Relaxed structures: Nb3In

In Nb3In, a fraction x of the In atoms was replaced by Bi. Every composition used one cell of 8 atoms with 2 of these sites, and the atoms and the lattice relaxed.

Nb3In (Pm-3n), relaxed in rev-vdW-DF2 (CP2K):
{"group": "Pm-3n", "cell": {"a": 5.305}, "sites": [["In", "2a", 0, 0, 0], ["Nb", "6c", 0, 0.5, 0.25]]}

Nb6InBi (Pm-3), relaxed in r2SCAN+SOC (our DFT code):
{"group": "Pm-3", "cell": {"a": 5.334}, "sites": [["Bi", "1a", 0, 0, 0], ["In", "1b", 0.5, 0.5, 0.5], ["Nb", "6f", 0, 0.5, 0.25]]}

Nb6InBi (Pm-3), relaxed in OFR2 (VASP):
{"group": "Pm-3", "cell": {"a": 5.3}, "sites": [["Bi", "1a", 0, 0, 0], ["In", "1b", 0.5, 0.5, 0.5], ["Nb", "6f", 0, 0.5, 0.2491]]}

Nb6InBi (Pm-3), relaxed in HSE06 (our DFT code):
{"group": "Pm-3", "cell": {"a": 5.313}, "sites": [["Bi", "1a", 0, 0, 0], ["In", "1b", 0.5, 0.5, 0.5], ["Nb", "6f", 0, 0.5, 0.2505]]}

Nb6InBi (Pm-3), relaxed in rev-vdW-DF2 (CP2K):
{"group": "Pm-3", "cell": {"a": 5.346}, "sites": [["Bi", "1a", 0, 0, 0], ["In", "1b", 0.5, 0.5, 0.5], ["Nb", "6f", 0, 0.5, 0.2527]]}

Nb3Bi (Pm-3n), relaxed in r2SCAN+SOC (our DFT code):
{"group": "Pm-3n", "cell": {"a": 5.352}, "sites": [["Bi", "2a", 0, 0, 0], ["Nb", "6c", 0, 0.5, 0.25]]}

Nb3Bi (Pm-3n), relaxed in HSE06 (our DFT code):
{"group": "Pm-3n", "cell": {"a": 5.323}, "sites": [["Bi", "2a", 0, 0, 0], ["Nb", "6c", 0, 0.5, 0.25]]}

Nb3Bi (Pm-3n), relaxed in rev-vdW-DF2 (CP2K):
{"group": "Pm-3n", "cell": {"a": 5.377}, "sites": [["Bi", "2a", 0, 0, 0], ["Nb", "6c", 0, 0.5, 0.25]]}
